Relaxed structures: CdSnS2

Sheets with different numbers of (0001) layers were taken from layered CdSnS2, stacked as in the bulk. Indices refer to the conventional cell of the ordered crystal (R3m). Each sheet stands free in vacuum, and its atoms and in-plane lattice relaxed.

A sheet of CdSnS2 (R3m), 1 layer, unstable to distortion according to a learned potential, relaxed in PBE+D3(BJ) (VASP):
4
Lattice="4.0835 0 0 -2.0417 3.5364 0 0 0 17.8722" pbc="T T F"
S 0 0 6.539
Cd 2.042 1.179 7.131
Sn 2.042 1.179 10.156
S 0 0 11.413

A sheet of CdSnS2 (R3m), 2 layers, relaxed in PBE+D3(BJ) (VASP):
8
Lattice="4.093 0 0 -2.0465 3.5446 0 0 0 25.3884" pbc="T T F"
S 0 0 6.516
Cd 2.046 1.182 7.099
Sn 2.046 1.182 10.113
S 0 0 11.346
S 2.046 1.182 14.12
Cd 0 2.363 14.695
Sn 0 2.363 17.705
S 2.046 1.182 18.951

A sheet of CdSnS2 (R3m), 3 layers, relaxed in PBE+D3(BJ) (VASP):
12
Lattice="4.09 0 0 -2.045 3.542 0 0 0 32.9046" pbc="T T F"
S 0 0 6.515
Cd 2.045 1.181 7.116
Sn 2.045 1.181 10.12
S 0 0 11.347
S 2.045 1.181 14.084
Cd 0 2.361 14.682
Sn 0 2.361 17.666
S 2.045 1.181 18.887
S 0 2.361 21.616
Cd 0 0 22.215
Sn 0 0 25.211
S 0 2.361 26.452
